Relaxed structures: MgCuAl2

Films of MgCuAl2 with (001) faces were cut to different thicknesses. Each has the bulk's composition, and bare surfaces. The in-plane lattice was held at the bulk's, and all atoms relaxed.

The (001) surface of MgCuAl2 (Cmcm), 3.6 Å film, relaxed in PBE (GPAW):
4
Lattice="4.0314 0 0 -2.0157 4.6516 0 0 0 15.7705" pbc="T T F"
Al 0 3.315 6.569
Mg 0 0.607 7.885
Cu 2.016 2.599 7.885
Al 0 3.315 9.201

The (001) surface of MgCuAl2 (Cmcm), 7.1 Å film, relaxed in PBE (GPAW):
8
Lattice="4.0314 0 0 -2.0157 4.6516 0 0 0 19.3223" pbc="T T F"
Mg 0 1.657 7.169
Al 0 4.459 7.185
Cu 2.016 3.325 8.055
Al 2.016 1.341 9.604
Al 0 3.311 9.718
Cu 0 1.327 11.268
Al 2.016 0.192 12.137
Mg 2.016 2.995 12.153

The (001) surface of MgCuAl2 (Cmcm), 10.7 Å film, relaxed in PBE (GPAW):
12
Lattice="4.0314 0 0 -2.0157 4.6516 0 0 0 22.8742" pbc="T T F"
Al 0 3.375 6.522
Mg 0 0.616 7.705
Cu 2.016 2.573 7.748
Al 0 3.277 9.267
Al 2.016 1.334 9.983
Cu 0 2.051 11.437
Mg 2.016 4.041 11.437
Al 2.016 1.334 12.891
Al 0 3.277 13.607
Cu 2.016 2.573 15.127
Mg 0 0.616 15.169
Al 0 3.375 16.353

The (001) surface of MgCuAl2 (Cmcm), 14.2 Å film, relaxed in PBE (GPAW):
16
Lattice="4.0314 0 0 -2.0157 4.6516 0 0 0 26.426" pbc="T T F"
Al 0 3.539 6.48
Mg 0 0.752 7.646
Cu 2.016 2.71 7.716
Al 0 3.36 9.227
Al 2.016 1.427 9.942
Cu 0 2.1 11.386
Mg 2.016 4.091 11.409
Al 2.016 1.353 12.811
Al 0 3.299 13.615
Mg 0 0.561 15.017
Cu 2.016 2.552 15.04
Al 0 3.225 16.484
Al 2.016 1.291 17.199
Cu 0 1.942 18.71
Mg 2.016 3.9 18.78
Al 2.016 1.113 19.946
